Relaxed structures: Sb4SeTe5

One point defect at a time was put into Sb4SeTe5: Sb vacancy (next to 2 Se and 4 Te); Te vacancy (site 2 of 3); Te vacancy (site 3 of 3). The perfect cell has 30 atoms. Its lattice was held, and the atoms relaxed.

Sb4SeTe5 (P-1), relaxed in PBE+D3(BJ) (VASP):
{"group": "P-1", "cell": {"a": 4.229, "b": 7.317, "c": 10.186, "alpha": 83.14, "beta": 78.02, "gamma": 90.0}, "sites": [["Sb", "2i", 0.0966, 0.7059, 0.8075], ["Sb", "2i", 0.4069, 0.8116, 0.1845], ["Se", "1a", 0, 0, 0], ["Te", "1e", 0.5, 0.5, 0], ["Te", "2i", 0.1797, 0.3912, 0.6434], ["Te", "2i", 0.313, 0.1052, 0.3709]]}

A neutral Sb vacancy (next to 2 Se and 4 Te) in Sb4SeTe5 (P-1), 30-atom cell, relaxed in PBE+D3(BJ) (VASP):
29
Lattice="0.8517 4.2286 -7.2673 -9.9635 -2.1143 0.0582 -0.8517 8.4572 7.2673" pbc="T T T"
Sb -1.402 4.297 -5.138
Te -5.892 2.095 -4.371
Te -9.531 4.234 -3.595
Te 0.294 2.125 -3.485
Te -3.267 4.248 -2.864
Te -3.242 8.457 -2.851
Sb -7.836 2.107 -2.086
Sb -7.734 6.353 -2.066
Sb -1.722 6.279 -1.43
Sb -1.731 10.613 -1.42
Te -6.151 0.026 -0.733
Te -6.159 4.195 -0.704
Te -6.23 8.466 -0.632
Se -9.909 6.318 0.048
Se -9.883 2.231 0.099
Se -9.894 10.484 0.119
Te -3.596 2.121 0.529
Te -3.798 6.326 0.747
Te -3.802 10.579 0.78
Sb -8.215 0.002 1.444
Sb -8.267 4.218 1.432
Sb -8.464 8.474 1.516
Sb -2.212 4.175 2.054
Sb -2.229 8.444 2.204
Te -6.623 2.108 2.888
Te -6.664 6.343 2.933
Te -10.381 4.223 3.689
Te -4.1 8.452 4.438
Sb -8.633 6.349 5.172

A neutral Te vacancy (site 2 of 3) in Sb4SeTe5 (P-1), 30-atom cell, relaxed in PBE+D3(BJ) (VASP):
29
Lattice="0.8517 4.2286 -7.2673 -9.9635 -2.1143 0.0582 -0.8517 8.4572 7.2673" pbc="T T T"
Sb -1.403 4.223 -5.124
Te -5.91 2.155 -4.369
Te 0.409 6.341 -3.682
Te -9.507 0.074 -3.537
Te -3.262 4.209 -2.794
Te -3.234 8.459 -2.843
Sb -7.748 2.416 -2.031
Sb -7.711 6.007 -1.994
Sb -1.678 2.117 -1.355
Sb -1.703 6.34 -1.375
Sb -1.717 10.583 -1.339
Te -6.194 0.081 -0.776
Te -6.215 8.373 -0.758
Se -0.024 4.248 -0.016
Se -9.962 6.326 0.056
Te -3.831 2.164 0.741
Te -3.767 6.341 0.77
Te -3.768 10.533 0.786
Sb -8.262 0.013 1.378
Sb -8.369 4.22 1.434
Sb -8.269 8.461 1.415
Sb -2.209 4.246 2.099
Sb -2.017 8.463 2.218
Te -6.775 2.082 2.911
Te -6.76 6.337 2.87
Te -10.28 4.157 3.685
Te -4.041 8.456 4.418
Sb -8.625 6.365 5.193
Se -0.869 8.439 7.255

A neutral Te vacancy (site 3 of 3) in Sb4SeTe5 (P-1), 30-atom cell, relaxed in PBE+D3(BJ) (VASP):
{"group": "P-1", "cell": {"a": 8.451, "b": 10.186, "c": 11.183, "alpha": 94.52, "beta": 100.84, "gamma": 101.97}, "sites": [["Sb", "2i", 0.0087, 0.8146, 0.1995], ["Sb", "2i", 0.1683, 0.1893, 0.4638], ["Sb", "2i", 0.1893, 0.821, 0.8841], ["Sb", "2i", 0.3307, 0.1719, 0.1261], ["Sb", "2i", 0.3437, 0.816, 0.5328], ["Sb", "2i", 0.4927, 0.8142, 0.1932], ["Se", "1a", 0, 0, 0], ["Se", "2i", 0.3324, 0.9991, 0.3353], ["Te", "2i", 0.0133, 0.6413, 0.4051], ["Te", "2i", 0.1502, 0.3466, 0.2488], ["Te", "2i", 0.1683, 0.0002, 0.6691], ["Te", "2i", 0.1742, 0.6283, 0.0698], ["Te", "2i", 0.3231, 0.3543, 0.9301], ["Te", "2i", 0.3485, 0.6464, 0.7416], ["Te", "2i", 0.4946, 0.3662, 0.604]]}
